Relaxed structures: Ta6Mo

Films of Ta6Mo were cut with (001) or (101) faces. Each has the bulk's composition, and bare surfaces. Indices refer to the conventional cell of the ordered crystal (I4/mmm). On the cubic axes of the simpler crystal in which Mo and Ta aren't told apart, (001) is of the type {100} and (101) is of the type {710}. The in-plane lattice was held at the bulk's, and all atoms relaxed.

The (001) surface of Ta6Mo (I4/mmm), 11.5 Å film, relaxed in r2SCAN:
7
Lattice="3.2741 0 0 0 3.2741 0 0 0 22.8143" pbc="T T F"
Ta 0 0 6.668
Ta 1.637 1.637 8.129
Ta 0 0 9.839
Mo 1.637 1.637 11.407
Ta 0 0 12.976
Ta 1.637 1.637 14.685
Ta 0 0 16.147

The (001) surface of Ta6Mo (I4/mmm), 11.5 Å film, relaxed in PBEsol:
7
Lattice="3.2482 0 0 0 3.2482 0 0 0 22.8143" pbc="T T F"
Ta 0 0 6.681
Ta 1.624 1.624 8.149
Ta 0 0 9.845
Mo 1.624 1.624 11.407
Ta 0 0 12.97
Ta 1.624 1.624 14.665
Ta 0 0 16.134

The (101) surface of Ta6Mo (I4/mmm), 9.6 Å film, relaxed in r2SCAN:
21
Lattice="11.7578 -0.0046 0 -0.4546 3.2424 0 0 0 22.2064" pbc="T T F"
Ta 0.972 1.789 6.743
Ta 4.316 2.258 7.107
Ta 7.627 2.722 7.526
Mo 10.873 3.178 7.888
Ta 2.708 0.38 8.355
Ta 6.015 0.843 8.72
Ta 9.305 1.305 9.215
Ta 0.639 1.743 9.78
Ta 3.951 2.207 10.134
Ta 7.155 2.656 10.555
Mo 10.397 3.111 11.103
Ta 2.335 0.327 11.652
Ta 5.539 0.777 12.073
Ta 8.851 1.241 12.427
Ta 0.185 1.679 12.991
Ta 3.475 2.14 13.486
Ta 6.782 2.604 13.852
Mo 9.92 3.044 14.318
Ta 1.863 0.261 14.681
Ta 5.174 0.725 15.099
Ta 8.518 1.194 15.464

The (101) surface of Ta6Mo (I4/mmm), 9.6 Å film, relaxed in PBEsol:
21
Lattice="11.6907 -0.0009 0 -0.451 3.2167 0 0 0 22.2064" pbc="T T F"
Ta 0.979 1.777 6.765
Ta 4.302 2.243 7.124
Ta 7.599 2.705 7.544
Mo 10.819 3.157 7.917
Ta 2.702 0.379 8.373
Ta 5.99 0.84 8.74
Ta 9.253 1.297 9.232
Ta 0.642 1.73 9.781
Ta 3.933 2.191 10.139
Ta 7.12 2.638 10.561
Mo 10.338 3.089 11.103
Ta 2.317 0.325 11.646
Ta 5.504 0.772 12.067
Ta 8.795 1.233 12.425
Ta 0.184 1.666 12.974
Ta 3.447 2.123 13.467
Ta 6.735 2.584 13.833
Mo 9.857 3.022 14.29
Ta 1.838 0.258 14.663
Ta 5.135 0.72 15.082
Ta 8.458 1.186 15.441
